Cubic VCoSi from first principles

The starting structure is that of CoSi2 (Fm-3m), with 1/2 of the Si replaced by V in one ordered arrangement.

The DFT code relaxed the cell in PBE, with the DFT code's soft PAW datasets, plane waves to 420 eV, Gaussian smearing of 0.02 eV. That geometry also served for the hybrid HSE03. A copy was also relaxed with the machine-learned potential MACE-MPA-0.

Computing times, on virtual CPUs of a shared Intel Xeon (Granite Rapids) server
Method | k-points | One run
PBE | 9×9×9 | 12 s on 1 CPU
r2SCAN | 9×9×9 | 11 s on 1 CPU
HSE03 | 5×5×5 | 70 s on 1 CPU
MACE-MPA-0 | n/a | under 1 s on 1 CPU
One run is the wall time to compute the 3-atom cell from scratch, at fixed geometry with those k-points, plus any analysis of its bands, orbitals and charges, which differs between methods.

The HSE03 k-mesh misses a band edge, which was reached by a step of 0.40 eV along the PBE bands. The properties listed below are for a state with no moment on Co.

data_VCoSi
_symmetry_space_group_name_H-M 'F-43m'
_symmetry_Int_Tables_number 216
_cell_length_a 5.419
_cell_length_b 5.419
_cell_length_c 5.419
_cell_angle_alpha 90
_cell_angle_beta 90
_cell_angle_gamma 90
loop_
_atom_site_label
_atom_site_fract_x
_atom_site_fract_y
_atom_site_fract_z
Si1 0.25 0.25 0.75
V1 0.25 0.25 0.25
Co1 0 0 0

Property | Method and value
Band gap (eV) | PBE gives 0.57, HSE03 gives 1.32
Formation energy (eV/atom) | PBE gives −0.559, MACE-MPA-0 gives −0.463
Volume per atom (Å³) | PBE gives 13.26, MACE-MPA-0 gives 13.65
Bulk modulus (GPa) | PBE gives 193, MACE-MPA-0 gives 193
Harmonic-mean electron mass (m_e) | PBE gives 0.359
Harmonic-mean hole mass (m_e) | PBE gives 0.70

In PBE the gap is indirect; the valence edge is mainly Si p and Co d; the conduction edge is mainly V d.

A sample of this composition has been made, with a cell that fits Pnma (Landrum et al., 1998).

At 0 K, PBE finds no imaginary vibration at the zone centre.